Relaxed structures: Be5Hf

In Be5Hf, every Hf atom was replaced by Sc, Ti or Zr. Each began in the structure of Be5Hf, and the atoms and the lattice relaxed within its symmetry.

Be5Hf (P6/mmm), relaxed in optPBE-vdW (VASP):
{"group": "P6/mmm", "cell": {"a": 4.542, "c": 3.444}, "sites": [["Be", "2c", "1/3", "2/3", 0], ["Be", "3g", 0, 0.5, 0.5], ["Hf", "1a", 0, 0, 0]]}

Be5Hf (P6/mmm), relaxed in PBEsol+SOC (VASP):
{"group": "P6/mmm", "cell": {"a": 4.498, "c": 3.421}, "sites": [["Be", "2c", "1/3", "2/3", 0], ["Be", "3g", 0, 0.5, 0.5], ["Hf", "1a", 0, 0, 0]]}

Be5Hf (P6/mmm), relaxed in rSCAN (VASP):
{"group": "P6/mmm", "cell": {"a": 4.512, "c": 3.429}, "sites": [["Be", "2c", "1/3", "2/3", 0], ["Be", "3g", 0, 0.5, 0.5], ["Hf", "1a", 0, 0, 0]]}

Be5Hf (P6/mmm), relaxed in HSE06 (our DFT code):
{"group": "P6/mmm", "cell": {"a": 4.515, "c": 3.435}, "sites": [["Be", "2c", "1/3", "2/3", 0], ["Be", "3g", 0, 0.5, 0.5], ["Hf", "1a", 0, 0, 0]]}

Be5Hf (P6/mmm), relaxed in HISS (our DFT code):
{"group": "P6/mmm", "cell": {"a": 4.509, "c": 3.433}, "sites": [["Be", "2c", "1/3", "2/3", 0], ["Be", "3g", 0, 0.5, 0.5], ["Hf", "1a", 0, 0, 0]]}

Be5Sc (P6/mmm), relaxed in PBEsol (our DFT code):
{"group": "P6/mmm", "cell": {"a": 4.501, "c": 3.496}, "sites": [["Be", "2c", "1/3", "2/3", 0], ["Be", "3g", 0, 0.5, 0.5], ["Sc", "1a", 0, 0, 0]]}

Be5Sc (P6/mmm), relaxed in PBEsol+SOC (VASP):
{"group": "P6/mmm", "cell": {"a": 4.505, "c": 3.499}, "sites": [["Be", "2c", "1/3", "2/3", 0], ["Be", "3g", 0, 0.5, 0.5], ["Sc", "1a", 0, 0, 0]]}

Be5Sc (P6/mmm), relaxed in rSCAN (VASP):
{"group": "P6/mmm", "cell": {"a": 4.53, "c": 3.504}, "sites": [["Be", "2c", "1/3", "2/3", 0], ["Be", "3g", 0, 0.5, 0.5], ["Sc", "1a", 0, 0, 0]]}

Be5Sc (P6/mmm), relaxed in HSE06 (our DFT code):
{"group": "P6/mmm", "cell": {"a": 4.525, "c": 3.504}, "sites": [["Be", "2c", "1/3", "2/3", 0], ["Be", "3g", 0, 0.5, 0.5], ["Sc", "1a", 0, 0, 0]]}

Be5Sc (P6/mmm), relaxed in HISS (our DFT code):
{"group": "P6/mmm", "cell": {"a": 4.522, "c": 3.505}, "sites": [["Be", "2c", "1/3", "2/3", 0], ["Be", "3g", 0, 0.5, 0.5], ["Sc", "1a", 0, 0, 0]]}

Be5Ti (P6/mmm), relaxed in optPBE-vdW (VASP):
{"group": "P6/mmm", "cell": {"a": 4.39, "c": 3.42}, "sites": [["Be", "2c", "1/3", "2/3", 0], ["Be", "3g", 0, 0.5, 0.5], ["Ti", "1a", 0, 0, 0]]}

Be5Ti (P6/mmm), relaxed in PBEsol+SOC (VASP):
{"group": "P6/mmm", "cell": {"a": 4.351, "c": 3.397}, "sites": [["Be", "2c", "1/3", "2/3", 0], ["Be", "3g", 0, 0.5, 0.5], ["Ti", "1a", 0, 0, 0]]}

Be5Ti (P6/mmm), relaxed in rSCAN (VASP):
{"group": "P6/mmm", "cell": {"a": 4.365, "c": 3.401}, "sites": [["Be", "2c", "1/3", "2/3", 0], ["Be", "3g", 0, 0.5, 0.5], ["Ti", "1a", 0, 0, 0]]}

Be5Ti (P6/mmm), relaxed in HISS (our DFT code):
{"group": "P6/mmm", "cell": {"a": 4.348, "c": 3.384}, "sites": [["Be", "2c", "1/3", "2/3", 0], ["Be", "3g", 0, 0.5, 0.5], ["Ti", "1a", 0, 0, 0]]}

Be5Zr (P6/mmm), relaxed in PBEsol+SOC (VASP):
{"group": "P6/mmm", "cell": {"a": 4.539, "c": 3.442}, "sites": [["Be", "2c", "1/3", "2/3", 0], ["Be", "3g", 0, 0.5, 0.5], ["Zr", "1a", 0, 0, 0]]}

Be5Zr (P6/mmm), relaxed in rSCAN (VASP):
{"group": "P6/mmm", "cell": {"a": 4.559, "c": 3.454}, "sites": [["Be", "2c", "1/3", "2/3", 0], ["Be", "3g", 0, 0.5, 0.5], ["Zr", "1a", 0, 0, 0]]}

Be5Zr (P6/mmm), relaxed in HISS (our DFT code):
{"group": "P6/mmm", "cell": {"a": 4.542, "c": 3.455}, "sites": [["Be", "2c", "1/3", "2/3", 0], ["Be", "3g", 0, 0.5, 0.5], ["Zr", "1a", 0, 0, 0]]}

Be5Ti (P6/mmm), held on the lattice of Be5Hf, relaxed in r2SCAN (our DFT code):
{"group": "P6/mmm", "cell": {"a": 4.518, "c": 3.436}, "sites": [["Be", "2c", "1/3", "2/3", 0], ["Be", "3g", 0, 0.5, 0.5], ["Ti", "1a", 0, 0, 0]]}

Be5Ti (P6/mmm), held on the lattice of Be5Hf, relaxed in PBEsol (our DFT code):
{"group": "P6/mmm", "cell": {"a": 4.497, "c": 3.419}, "sites": [["Be", "2c", "1/3", "2/3", 0], ["Be", "3g", 0, 0.5, 0.5], ["Ti", "1a", 0, 0, 0]]}

Be5Ti (P6/mmm), held on the lattice of Be5Hf, relaxed in PBEsol+SOC (VASP):
{"group": "P6/mmm", "cell": {"a": 4.498, "c": 3.421}, "sites": [["Be", "2c", "1/3", "2/3", 0], ["Be", "3g", 0, 0.5, 0.5], ["Ti", "1a", 0, 0, 0]]}

Be5Ti (P6/mmm), held on the lattice of Be5Hf, relaxed in rSCAN (VASP):
{"group": "P6/mmm", "cell": {"a": 4.512, "c": 3.429}, "sites": [["Be", "2c", "1/3", "2/3", 0], ["Be", "3g", 0, 0.5, 0.5], ["Ti", "1a", 0, 0, 0]]}

Be5Ti (P6/mmm), held on the lattice of Be5Hf, relaxed in HSE06 (our DFT code):
{"group": "P6/mmm", "cell": {"a": 4.515, "c": 3.435}, "sites": [["Be", "2c", "1/3", "2/3", 0], ["Be", "3g", 0, 0.5, 0.5], ["Ti", "1a", 0, 0, 0]]}

Be5Ti (P6/mmm), held on the lattice of Be5Hf, relaxed in HISS (our DFT code):
{"group": "P6/mmm", "cell": {"a": 4.509, "c": 3.433}, "sites": [["Be", "2c", "1/3", "2/3", 0], ["Be", "3g", 0, 0.5, 0.5], ["Ti", "1a", 0, 0, 0]]}
